Relaxed structures from a DFT study of interstitial C in BAs (F-43m)

They can include metastable forms and reference structures, such as a clean host or a free molecule. Learned potentials proposed many of the starting structures, and made any amorphous part.

A periodic cell (As27B27C, charge -1, net moment 1 μB), relaxed in HSE06:
55
Lattice="-7.1767 0 7.1767 0 7.1767 7.1767 -7.1767 7.1767 0" pbc="T T T"
As -6.338 8.012 1.904
B -4.773 2.403 2.387
B -7.168 4.826 2.386
B -2.391 4.788 2.401
B -9.528 7.184 2.385
B -4.698 7.127 2.601
B -7.23 9.652 2.599
As -3.585 3.592 3.601
As -5.954 5.928 3.678
As -8.425 8.398 3.678
B -9.563 4.792 4.779
B -4.771 4.777 4.827
B -7.179 7.175 4.838
B -2.384 7.17 4.822
B -9.576 9.58 4.825
B -4.771 9.584 4.83
B -7.186 11.971 4.823
As -5.993 3.609 5.927
As -10.745 8.363 5.923
As -8.384 5.972 6.008
As -3.58 5.964 6.011
As -5.977 8.377 6.009
As -8.39 10.774 6.011
B -6.938 0.244 6.889
B -4.875 2.298 7.015
B -9.539 2.391 7.19
B -11.965 4.815 7.191
B -7.164 4.766 7.191
B -9.589 7.191 7.191
B -4.774 7.176 7.197
B -7.179 9.581 7.197
B -9.62 11.913 7.232
C -13.091 8.437 7.334
As -10.858 10.672 8.339
As -8.327 13.202 8.3
As -8.339 3.566 8.408
As -10.788 6.017 8.408
As -5.978 5.973 8.378
As -8.381 8.377 8.378
As -3.569 8.374 8.374
As -5.98 10.784 8.376
B -7.179 7.175 9.574
B -9.592 9.569 9.57
B -11.963 11.939 9.57
As -5.974 8.381 10.747
As -8.382 10.802 10.706
As -10.73 13.149 10.706
As -8.373 5.982 10.778
As -10.72 8.385 10.83
As -13.147 10.81 10.827
B -7.2 9.62 11.895
B -11.911 14.331 11.895
As -8.382 8.418 13.081
As -13.114 13.149 13.084
As -10.745 10.786 13.182

A periodic cell (As27B27C, charge -2), relaxed in HSE06:
55
Lattice="-7.1767 0 7.1767 0 7.1767 7.1767 -7.1767 7.1767 0" pbc="T T T"
As -6.32 8.026 1.859
B -4.776 2.401 2.386
B -7.177 4.832 2.386
B -9.522 7.175 2.384
B -4.72 7.133 2.615
B -7.218 9.629 2.604
As -3.583 3.593 3.595
As -5.961 5.938 3.675
As -8.413 8.391 3.671
B -9.563 4.792 4.784
B -4.78 4.784 4.811
B -7.18 7.173 4.842
B -2.394 7.171 4.814
B -9.564 9.572 4.808
B -4.771 9.585 4.838
B -7.187 11.961 4.813
As -5.976 3.612 5.931
As -10.744 8.381 5.927
As -8.388 5.972 6.017
As -3.585 5.961 6.003
As -5.979 8.375 6.014
As -8.392 10.77 6.003
B -6.897 0.278 6.898
B -4.87 2.311 7.018
B -9.532 2.384 7.186
B -11.972 4.821 7.187
B -7.159 4.76 7.189
B -9.598 7.201 7.19
B -4.773 7.172 7.202
B -7.182 9.582 7.202
B -9.63 11.903 7.23
C -13.057 8.441 7.324
As -10.863 10.67 8.335
As -8.331 13.197 8.281
As -8.324 3.55 8.404
As -10.807 6.035 8.404
As -5.979 5.969 8.382
As -8.388 8.38 8.382
As -3.562 8.371 8.375
As -5.983 10.791 8.376
B -9.57 4.788 9.561
B -7.181 7.177 9.578
B -9.597 9.573 9.578
B -11.961 11.937 9.578
As -8.376 10.799 10.715
As -10.732 13.157 10.716
As -8.378 5.978 10.774
As -10.731 8.38 10.833
As -5.974 8.38 10.753
As -13.152 10.8 10.828
B -7.199 9.615 11.912
B -11.917 14.332 11.912
As -8.383 8.398 13.091
As -13.134 13.146 13.093
As -10.743 10.789 13.191

A periodic cell (As27B27C, charge +2), relaxed in HSE06:
55
Lattice="-7.1767 0 7.1767 0 7.1767 7.1767 -7.1767 7.1767 0" pbc="T T T"
B -4.789 4.802 0.013
B -2.377 0.027 2.392
B -4.774 2.402 2.386
B -7.152 4.803 2.392
B -2.392 4.786 2.416
B -0.109 2.504 2.583
B -4.675 7.067 2.583
As -3.588 3.587 3.595
As -5.991 5.92 3.688
As -8.43 8.361 3.685
B -2.404 2.428 4.828
B -4.746 4.766 4.831
B -0.037 4.805 4.831
B -2.379 7.144 4.827
B -7.182 7.172 4.841
B -4.778 9.577 4.841
As -6.036 3.611 5.9
As -10.735 8.317 5.894
As -8.388 5.964 6.002
As -3.583 5.976 6.021
As -5.979 8.374 6.017
As -8.377 10.773 6.021
B -7.034 0.16 6.96
B -4.923 2.237 6.96
B -9.553 2.391 7.187
B -7.171 4.77 7.189
B -9.582 7.183 7.188
B -4.781 7.175 7.202
B -7.178 9.574 7.202
B -9.568 11.963 7.204
C -13.155 8.375 7.276
As -8.371 3.59 8.382
As -10.765 5.982 8.381
As -5.986 5.973 8.372
As -8.38 8.368 8.371
As -3.579 8.381 8.37
As -10.829 10.699 8.388
As -5.974 10.775 8.373
As -8.308 13.226 8.388
As -13.159 8.372 9.101
B -4.808 4.769 9.568
B -7.185 7.17 9.563
B -9.584 9.545 9.568
As -5.98 8.375 10.722
As -8.393 10.788 10.716
As -10.743 13.137 10.716
As -8.371 5.985 10.771
As -10.708 8.387 10.861
As -13.146 10.828 10.864
B -4.761 7.159 11.877
B -7.199 9.59 11.877
B -9.568 11.962 11.951
As -8.401 8.431 13.071
As -13.1 13.137 13.077
As -10.749 10.785 13.178

A periodic cell (As27B27C, charge +1, net moment 1 μB), relaxed in DD-RSH-CAM:
55
Lattice="-7.1767 0 7.1767 0 7.1767 7.1767 -7.1767 7.1767 0" pbc="T T T"
B -2.391 2.381 0.016
B -4.738 4.765 0.033
B -2.382 0.016 2.379
B -0.014 2.412 2.406
B -2.472 4.759 2.367
B -4.815 7.177 2.395
As -3.657 3.578 3.577
As -6.014 5.986 3.581
As -8.386 8.392 3.593
B -2.48 2.36 4.769
B -9.56 4.785 4.788
B -4.831 4.787 4.788
B -11.89 7.221 4.771
B -7.198 7.187 4.787
B -2.484 7.217 4.818
B -4.752 9.548 4.816
C -0.795 4.803 4.878
As -6.01 3.585 5.981
As -8.38 5.986 5.982
As -3.659 5.991 5.993
As -10.776 8.375 5.987
As -6.011 8.39 5.971
As -8.634 10.697 6.052
B -4.813 2.391 7.181
B -7.196 4.784 7.187
B -2.489 4.805 7.227
B -9.578 7.173 7.186
B -4.833 7.195 7.199
B -0.009 7.158 7.154
B -7.211 9.597 7.157
As -8.385 13.147 8.349
As -8.388 3.596 8.38
As -10.781 5.984 8.374
As -6.001 5.967 8.383
As -13.189 8.372 8.367
As -8.388 8.363 8.385
As -3.608 8.376 8.37
As -10.789 10.754 8.375
As -6.007 10.779 8.353
B -11.904 11.98 9.535
B -7.186 7.131 9.622
B -9.584 9.567 9.579
B -4.833 9.557 9.556
B -7.198 11.963 9.564
As -8.595 6.022 10.725
As -12.993 10.7 10.658
As -10.795 8.375 10.757
As -5.995 8.36 10.778
As -8.381 10.76 10.758
As -10.731 13.167 10.751
B -13.729 11.995 11.933
B -7.196 9.561 11.965
As -8.388 8.361 13.146
As -10.739 10.76 13.161
As -12.96 13.261 13.221

A periodic cell (As27B27C), relaxed in DD-RSH-CAM:
55
Lattice="-7.1767 0 7.1767 0 7.1767 7.1767 -7.1767 7.1767 0" pbc="T T T"
B -2.299 2.303 0.174
B -4.872 4.874 0.173
B -2.388 4.788 2.412
B -4.808 7.187 2.403
B -7.166 9.544 2.403
As -3.591 3.584 3.585
As -5.992 5.985 3.583
As -8.368 8.358 3.582
B -2.389 2.382 4.772
B -4.792 4.786 4.772
B -7.171 7.18 4.788
As -5.998 3.583 5.943
As -8.461 5.893 5.916
As -3.586 5.99 5.943
As -10.77 8.356 5.944
As -5.905 8.444 5.907
As -8.36 10.764 5.942
B -4.795 2.382 7.136
B -7.21 4.765 7.139
B -2.386 4.787 7.136
B -9.588 7.145 7.142
B -4.775 7.2 7.134
B -7.147 9.576 7.131
As -6.007 5.994 8.278
As -8.354 8.348 8.278
As -13.159 8.369 8.345
As -10.767 10.761 8.307
As -8.371 13.156 8.338
As -8.309 3.574 8.438
As -10.78 6.043 8.437
As -3.593 8.332 8.402
As -6.018 10.757 8.403
B -4.822 4.808 9.459
B -7.179 7.172 9.521
B -9.545 9.53 9.46
B -4.79 9.559 9.578
B -7.179 11.973 9.557
B -9.554 14.346 9.559
As -8.349 10.721 10.642
As -10.807 13.18 10.644
As -10.742 8.351 10.662
As -5.999 8.355 10.744
As -13.176 10.786 10.66
As -8.356 5.993 10.751
B -9.768 11.759 11.635
B -11.858 9.672 11.724
B -9.579 7.195 11.933
B -4.779 7.155 11.93
B -7.199 9.572 11.931
B -14.33 11.949 11.935
C -10.809 10.719 12.051
As -8.394 8.39 13.138
As -13.135 13.136 13.137
As -10.54 10.986 13.823
B -7.175 7.175 14.323

A periodic cell (As27B27C, charge -1, net moment 1 μB), relaxed in DD-RSH-CAM:
55
Lattice="-7.1767 0 7.1767 0 7.1767 7.1767 -7.1767 7.1767 0" pbc="T T T"
As -6.338 8.012 1.904
B -4.773 2.403 2.387
B -7.168 4.826 2.386
B -2.391 4.788 2.401
B -9.528 7.184 2.385
B -4.698 7.127 2.601
B -7.23 9.652 2.599
As -3.585 3.592 3.601
As -5.954 5.928 3.678
As -8.425 8.398 3.678
B -9.563 4.792 4.779
B -4.771 4.777 4.827
B -7.179 7.175 4.838
B -2.384 7.17 4.822
B -9.576 9.58 4.825
B -4.771 9.584 4.83
B -7.186 11.971 4.823
As -5.993 3.609 5.927
As -10.745 8.363 5.923
As -8.384 5.972 6.008
As -3.58 5.964 6.011
As -5.977 8.377 6.009
As -8.39 10.774 6.011
B -6.938 0.244 6.889
B -4.875 2.298 7.015
B -9.539 2.391 7.19
B -11.965 4.815 7.191
B -7.164 4.766 7.191
B -9.589 7.191 7.191
B -4.774 7.176 7.197
B -7.179 9.581 7.197
B -9.62 11.913 7.232
C -13.091 8.437 7.334
As -10.858 10.672 8.339
As -8.327 13.202 8.3
As -8.339 3.566 8.408
As -10.788 6.017 8.408
As -5.978 5.973 8.378
As -8.381 8.377 8.378
As -3.569 8.374 8.374
As -5.98 10.784 8.376
B -7.179 7.175 9.574
B -9.592 9.569 9.57
B -11.963 11.939 9.57
As -5.974 8.381 10.747
As -8.382 10.802 10.706
As -10.73 13.149 10.706
As -8.373 5.982 10.778
As -10.72 8.385 10.83
As -13.147 10.81 10.827
B -7.2 9.62 11.895
B -11.911 14.331 11.895
As -8.382 8.418 13.081
As -13.114 13.149 13.084
As -10.745 10.786 13.182

A periodic cell (As27B27C, charge -2), relaxed in DD-RSH-CAM:
55
Lattice="-7.1767 0 7.1767 0 7.1767 7.1767 -7.1767 7.1767 0" pbc="T T T"
As -6.319 8.027 1.864
B -4.777 2.401 2.39
B -7.174 4.828 2.392
B -9.527 7.18 2.391
B -4.717 7.132 2.612
B -7.219 9.631 2.6
As -3.583 3.594 3.594
As -5.955 5.936 3.679
As -8.414 8.397 3.675
B -9.564 4.792 4.785
B -4.777 4.78 4.813
B -7.182 7.172 4.841
B -2.392 7.173 4.81
B -9.569 9.574 4.81
B -4.771 9.585 4.832
B -7.186 11.962 4.809
As -5.975 3.613 5.936
As -10.743 8.381 5.933
As -8.387 5.971 6.017
As -3.582 5.962 5.998
As -5.979 8.377 6.009
As -8.392 10.772 5.998
B -6.903 0.271 6.902
B -4.871 2.308 7.024
B -9.535 2.382 7.185
B -11.974 4.819 7.186
B -7.159 4.761 7.189
B -9.598 7.199 7.189
B -4.772 7.173 7.196
B -7.183 9.583 7.198
B -9.623 11.909 7.228
C -13.061 8.438 7.322
As -10.858 10.675 8.334
As -8.329 13.203 8.296
As -8.326 3.55 8.401
As -10.806 6.031 8.402
As -5.978 5.972 8.379
As -8.385 8.378 8.379
As -3.568 8.372 8.377
As -5.983 10.787 8.377
B -9.569 4.787 9.56
B -7.179 7.177 9.577
B -9.595 9.572 9.575
B -11.962 11.938 9.575
As -8.377 10.796 10.717
As -10.736 13.154 10.716
As -8.378 5.978 10.772
As -10.731 8.38 10.829
As -5.976 8.378 10.755
As -13.152 10.8 10.825
B -7.197 9.616 11.914
B -11.915 14.334 11.913
As -8.384 8.398 13.093
As -13.133 13.145 13.093
As -10.745 10.786 13.191

A periodic cell (As27B27C, charge +2), relaxed in DD-RSH-CAM:
55
Lattice="-7.1767 0 7.1767 0 7.1767 7.1767 -7.1767 7.1767 0" pbc="T T T"
B -4.789 4.801 0.013
B -2.376 0.027 2.391
B -4.773 2.402 2.387
B -7.151 4.803 2.391
B -2.391 4.786 2.417
B -0.111 2.506 2.584
B -4.673 7.065 2.583
As -3.588 3.587 3.595
As -5.99 5.919 3.689
As -8.431 8.362 3.685
B -2.404 2.428 4.829
B -4.745 4.766 4.833
B -0.037 4.806 4.832
B -2.379 7.144 4.828
B -7.182 7.172 4.84
B -4.777 9.577 4.84
As -6.037 3.611 5.902
As -10.734 8.315 5.894
As -8.388 5.965 6.001
As -3.583 5.976 6.022
As -5.979 8.374 6.016
As -8.377 10.773 6.023
B -7.034 0.161 6.959
B -4.923 2.236 6.959
B -9.553 2.391 7.187
B -7.171 4.77 7.189
B -9.582 7.182 7.188
B -4.782 7.175 7.202
B -7.178 9.573 7.202
B -9.568 11.963 7.205
C -13.155 8.375 7.274
As -8.372 3.591 8.381
As -10.764 5.981 8.381
As -5.986 5.974 8.372
As -8.38 8.368 8.371
As -3.579 8.381 8.37
As -10.83 10.698 8.387
As -5.974 10.774 8.373
As -8.307 13.228 8.387
As -13.159 8.372 9.102
B -4.808 4.769 9.567
B -7.186 7.17 9.563
B -9.584 9.545 9.567
As -5.98 8.375 10.722
As -8.393 10.788 10.715
As -10.743 13.137 10.715
As -8.371 5.985 10.772
As -10.707 8.387 10.861
As -13.146 10.829 10.864
B -4.761 7.158 11.876
B -7.199 9.59 11.876
B -9.568 11.962 11.95
As -8.402 8.433 13.071
As -13.099 13.137 13.078
As -10.748 10.785 13.177

A periodic cell (As27B27C, net moment 2 μB), relaxed in HSE06:
55
Lattice="-7.1767 0 7.1767 0 7.1767 7.1767 -7.1767 7.1767 0" pbc="T T T"
B -2.359 0.019 2.355
B -7.158 4.816 2.358
B -0.094 2.481 2.567
B -4.698 7.087 2.567
As -3.586 3.592 3.56
As -5.966 5.917 3.654
As -8.437 8.388 3.655
B -2.403 2.417 4.794
B -4.761 4.774 4.794
B -7.181 7.173 4.805
As -6.002 3.61 5.877
As -10.746 8.353 5.875
As -8.39 5.968 5.967
As -3.577 5.976 5.973
As -5.978 8.377 5.977
As -8.378 10.78 5.973
B -6.979 0.202 6.851
B -4.887 2.289 6.939
B -7.167 4.766 7.148
B -9.593 7.189 7.15
B -2.399 4.78 7.178
B -4.776 7.175 7.164
B -7.18 9.579 7.164
C -13.113 8.419 7.269
As -5.982 5.971 8.335
As -8.385 8.374 8.334
As -3.571 8.378 8.335
As -10.841 10.694 8.3
As -5.976 10.783 8.336
As -8.287 13.242 8.309
As -8.352 3.57 8.354
As -10.788 6.002 8.354
As -13.378 8.156 9.039
B -9.57 4.786 9.538
B -4.794 4.761 9.526
B -7.183 7.174 9.527
B -9.598 9.562 9.523
B -4.774 9.579 9.527
As -8.374 5.982 10.73
As -5.979 8.377 10.698
As -8.391 10.79 10.671
As -10.739 13.144 10.671
As -10.728 8.38 10.796
As -13.153 10.805 10.795
B -7.191 4.792 11.95
B -9.566 7.165 11.949
B -4.748 7.154 11.852
B -7.2 9.608 11.852
B -9.566 11.965 11.914
B -11.955 9.578 11.971
As -8.396 8.416 13.034
As -13.116 13.135 13.036
As -10.747 10.783 13.137
B -9.546 9.565 14.323
B -11.967 11.983 14.322

A periodic cell (As27B27C), relaxed in DD-RSH-CAM:
55
Lattice="-7.1767 0 7.1767 0 7.1767 7.1767 -7.1767 7.1767 0" pbc="T T T"
B -2.359 0.019 2.354
B -7.158 4.816 2.358
B -0.093 2.482 2.566
B -4.697 7.087 2.565
As -3.586 3.592 3.561
As -5.966 5.918 3.653
As -8.437 8.387 3.654
B -2.403 2.417 4.795
B -4.761 4.775 4.795
B -7.181 7.173 4.805
As -6.003 3.61 5.878
As -10.746 8.352 5.875
As -8.39 5.968 5.967
As -3.576 5.976 5.975
As -5.978 8.377 5.977
As -8.378 10.78 5.974
B -6.978 0.202 6.85
B -4.887 2.289 6.94
B -7.167 4.766 7.149
B -2.398 4.781 7.18
B -9.592 7.189 7.15
B -4.777 7.175 7.164
B -7.18 9.579 7.164
C -13.113 8.419 7.267
As -5.983 5.971 8.335
As -8.385 8.374 8.334
As -3.571 8.378 8.335
As -10.841 10.694 8.299
As -5.976 10.782 8.336
As -8.284 13.244 8.309
As -8.352 3.571 8.353
As -10.787 6.002 8.353
As -13.382 8.152 9.038
B -9.57 4.786 9.538
B -4.794 4.761 9.526
B -7.183 7.174 9.528
B -9.598 9.561 9.523
B -4.774 9.579 9.528
As -8.374 5.982 10.73
As -5.979 8.376 10.699
As -8.391 10.79 10.67
As -10.739 13.144 10.67
As -10.728 8.381 10.796
As -13.153 10.806 10.794
B -9.566 7.165 11.95
B -4.747 7.153 11.851
B -7.201 9.608 11.852
B -9.566 11.965 11.913
B -7.191 4.791 11.951
B -11.955 9.578 11.97
As -8.397 8.417 13.035
As -13.115 13.134 13.037
As -10.746 10.783 13.136
B -9.546 9.565 14.324
B -11.966 11.982 14.323

A periodic cell (As27B27C, atomic moments summing to 1.2 μB), relaxed in r2SCAN:
55
Lattice="-7.1767 0 7.1767 0 7.1767 7.1767 -7.1767 7.1767 0" pbc="T T T"
B -2.361 0.019 2.36
B -7.156 4.814 2.36
B -0.092 2.475 2.556
B -4.697 7.084 2.558
As -3.583 3.593 3.566
As -5.959 5.915 3.657
As -8.439 8.393 3.657
B -2.404 2.417 4.797
B -4.759 4.772 4.796
B -7.181 7.171 4.801
As -5.999 3.61 5.879
As -10.741 8.351 5.88
As -8.386 5.967 5.969
As -3.575 5.978 5.974
As -5.977 8.374 5.977
As -8.375 10.775 5.973
B -6.974 0.2 6.848
B -4.883 2.294 6.938
B -7.165 4.764 7.149
B -2.393 4.781 7.175
B -9.588 7.187 7.151
B -4.775 7.174 7.165
B -7.177 9.577 7.164
C -13.107 8.419 7.258
As -5.981 5.968 8.338
As -8.381 8.371 8.339
As -3.572 8.378 8.34
As -10.833 10.696 8.299
As -5.973 10.781 8.34
As -8.283 13.243 8.316
As -8.353 3.57 8.354
As -10.782 5.997 8.354
As -13.381 8.144 9.032
B -9.567 4.784 9.54
B -4.792 4.755 9.523
B -7.178 7.172 9.531
B -9.596 9.559 9.523
B -4.772 9.58 9.531
As -8.371 5.979 10.734
As -5.975 8.377 10.703
As -8.392 10.788 10.671
As -10.74 13.137 10.672
As -10.731 8.376 10.79
As -13.153 10.794 10.787
B -7.185 4.783 11.945
B -9.565 7.165 11.947
B -4.743 7.152 11.852
B -7.199 9.61 11.852
B -9.565 11.963 11.916
B -11.954 9.575 11.967
As -8.396 8.416 13.035
As -13.114 13.132 13.034
As -10.749 10.779 13.138
B -9.547 9.563 14.323
B -11.965 11.981 14.322
